Pt10PbSnSi2 (Pmmm)

The starting structure is that of Pt5SnSi (P4/mmm), with half of the Sn replaced by Pb in one ordered arrangement.

Method
VASP relaxed the cell in PBEsol, with PBE PAW potentials (Si, Sn_d, Pt, Pb_d), a 450 eV cutoff, Gaussian smearing of 0.1 eV. A copy was also relaxed with the machine-learned potential PET-OMAD-S.

Computing times, on virtual CPUs of a shared server
Method | k-points | One run
PBEsol (VASP) | 9×5×4 | 4.4 min on 2 CPUs
PET-OMAD-S | n/a | under 1 s on 1 CPU
One run is the wall time to compute the 14-atom cell from scratch, at fixed geometry with those k-points, plus any analysis of its bands, orbitals and charges, which differs between methods.

The density of states is a broadened average over interpolated bands, and can be 20% or more from the value at the Fermi level itself.

Properties
Property | Method and value
Formation energy (eV/atom) | PBEsol gives −0.475, PET-OMAD-S gives −0.468
Volume per atom (Å³) | PBEsol gives 15.97, PET-OMAD-S gives 15.94
Bulk modulus (GPa) | PET-OMAD-S gives 203
Density of states within 0.4 eV of E_F (states/eV per atom) | PBEsol gives 0.22

It has no band gap in PBEsol, and the states at the Fermi level are mainly Pt d.

Stability
At 0 K, PET-OMAD-S finds no imaginary vibration in a supercell of 28 atoms.

Structure
The crystal is orthorhombic (Pmmm). Its primitive cell in POSCAR format:
Pt10PbSnSi2
1.0
3.9685 0 0
0 7.0829 0
0 0 7.9533
Si Sn Pt Pb
2 1 10 1
Direct
0 0.5 0.7491
0 0.5 0.2509
0.5 0 0
0.5 0.2982 0.7529
0.5 0.7018 0.7529
0 0.2995 0
0 0.7005 0
0 0 0.7608
0.5 0.2982 0.2471
0.5 0.7018 0.2471
0 0.2983 0.5
0 0.7017 0.5
0 0 0.2392
0.5 0 0.5